Relaxed structures: Hf2Zr2CN3

A uniaxial stress strained Hf2Zr2CN3 along [0001]. Positive strain is tensile. The atoms and the rest of the lattice relaxed, so that the only stress is the imposed one.

Hf2Zr2CN3 (R3m), +1% uniaxial strain along [0001], relaxed in PBEsol (VASP):
{"group": "R3m", "cell": {"a": 3.211, "c": 31.892}, "sites": [["C", "3a", 0, 0, 0.9985], ["Hf", "3a", 0, 0, 0.6251], ["Hf", "3a", 0, 0, 0.8744], ["N", "3a", 0, 0, 0.2485], ["N", "3a", 0, 0, 0.5021], ["N", "3a", 0, 0, 0.7511], ["Zr", "3a", 0, 0, 0.1259], ["Zr", "3a", 0, 0, 0.3744]]}

Hf2Zr2CN3 (R3m), +2% uniaxial strain along [0001], relaxed in PBEsol (VASP):
{"group": "R3m", "cell": {"a": 3.203, "c": 32.208}, "sites": [["C", "3a", 0, 0, 0.9984], ["Hf", "3a", 0, 0, 0.6252], ["Hf", "3a", 0, 0, 0.8744], ["N", "3a", 0, 0, 0.2485], ["N", "3a", 0, 0, 0.5021], ["N", "3a", 0, 0, 0.7511], ["Zr", "3a", 0, 0, 0.1259], ["Zr", "3a", 0, 0, 0.3744]]}

Hf2Zr2CN3 (R3m), +3% uniaxial strain along [0001], relaxed in PBEsol (VASP):
{"group": "R3m", "cell": {"a": 3.195, "c": 32.523}, "sites": [["C", "3a", 0, 0, 0.0016], ["Hf", "3a", 0, 0, 0.1256], ["Hf", "3a", 0, 0, 0.3747], ["N", "3a", 0, 0, 0.249], ["N", "3a", 0, 0, 0.4978], ["N", "3a", 0, 0, 0.7515], ["Zr", "3a", 0, 0, 0.6257], ["Zr", "3a", 0, 0, 0.8741]]}

Hf2Zr2CN3 (R3m), +3% uniaxial strain along [0001], other dimensions held, relaxed in PBEsol (VASP):
{"group": "R3m", "cell": {"a": 3.219, "c": 32.523}, "sites": [["C", "3a", 0, 0, 0.0016], ["Hf", "3a", 0, 0, 0.1256], ["Hf", "3a", 0, 0, 0.3747], ["N", "3a", 0, 0, 0.2489], ["N", "3a", 0, 0, 0.4977], ["N", "3a", 0, 0, 0.7516], ["Zr", "3a", 0, 0, 0.6257], ["Zr", "3a", 0, 0, 0.8741]]}
